Relaxed structures: GaS

Sheets with different numbers of (0001) layers were taken from layered GaS, stacked as in the bulk. Each sheet stands free in vacuum, and its atoms and in-plane lattice relaxed.

A sheet of GaS (P63mc), 1 layer, relaxed in PBE+D3(BJ) (GPAW):
4
Lattice="3.6057 0 0 -1.8028 3.1226 0 0 0 17.6228" pbc="T T F"
S 1.803 1.041 6.476
Ga 0 0 7.582
Ga 0 0 10.041
S 1.803 1.041 11.147

A sheet of GaS (P63mc), 2 layers, relaxed in PBE+D3(BJ) (GPAW):
8
Lattice="3.6067 0 0 -1.8034 3.1235 0 0 0 25.3108" pbc="T T F"
S 1.803 1.041 6.467
Ga 0 0 7.573
Ga 0 0 10.03
S 1.803 1.041 11.132
S 0 0 14.18
Ga 0 2.082 15.28
Ga 0 2.082 17.738
S 0 0 18.843

A sheet of GaS (P63mc), 3 layers, relaxed in PBE+D3(BJ) (GPAW):
12
Lattice="3.6058 0 0 -1.8029 3.1228 0 0 0 33.0326" pbc="T T F"
S 1.803 1.041 6.463
Ga 0 0 7.568
Ga 0 0 10.026
S 1.803 1.041 11.127
S 0 0 14.171
Ga 0 2.082 15.27
Ga 0 2.082 17.726
S 0 0 18.827
S 0 2.082 21.906
Ga 0 0 23.007
Ga 0 0 25.465
S 0 2.082 26.57
